Computed properties of ScY2O4Cl (P4/mmm)

This crystal was derived from DyY2O4Cl (P4/mmm; itself made from DyBi2O4Cl by substitution) by replacing Dy by Sc.

The geometry is from PBE (VASP, 520 eV cutoff) under symmetry constraints. Values from the machine-learned potential SevenNet-0 follow a separate relaxation.

Computing times, on virtual CPUs of a shared server
Method | k-points | One run
PBE (VASP) | 10×10×5 | 64 s on 8 CPUs
SevenNet-0 | n/a | under 1 s on 1 CPU
One run is the wall time to compute the 8-atom cell from scratch, at fixed geometry with those k-points, plus any analysis of its bands, orbitals and charges, which differs between methods.

A machine-learned potential finds that this structure, once disturbed, distorts and gains at least 102 meV per atom.

Method | Band gap (eV) | Formation energy (eV/atom) | Volume per atom (Å³)
PBE | 1.46 | −3.141 | 16.16
SevenNet-0 | n/a | −3.157 | 16.16

In PBE the gap is indirect; the valence edge is mainly O p; the conduction edge is mainly Y d, Y p and Y s.

At 0 K, SevenNet-0 finds it unstable against strain.

The crystal is tetragonal (P4/mmm). Its primitive cell in fractional coordinates:
a, b, c = 3.826, 3.826, 8.832 Å; α, β, γ = 90°, 90°, 90°
O 0 0.5 0.1461
O 0.5 0 0.1461
O 0.5 0 0.8539
O 0 0.5 0.8539
Cl 0 0 0.5
Y 0.5 0.5 0.7462
Y 0.5 0.5 0.2538
Sc 0 0 0

Y has 4 Cl at 3.47 and 4 O at 2.14 Å; Sc has 8 O at 2.31 Å.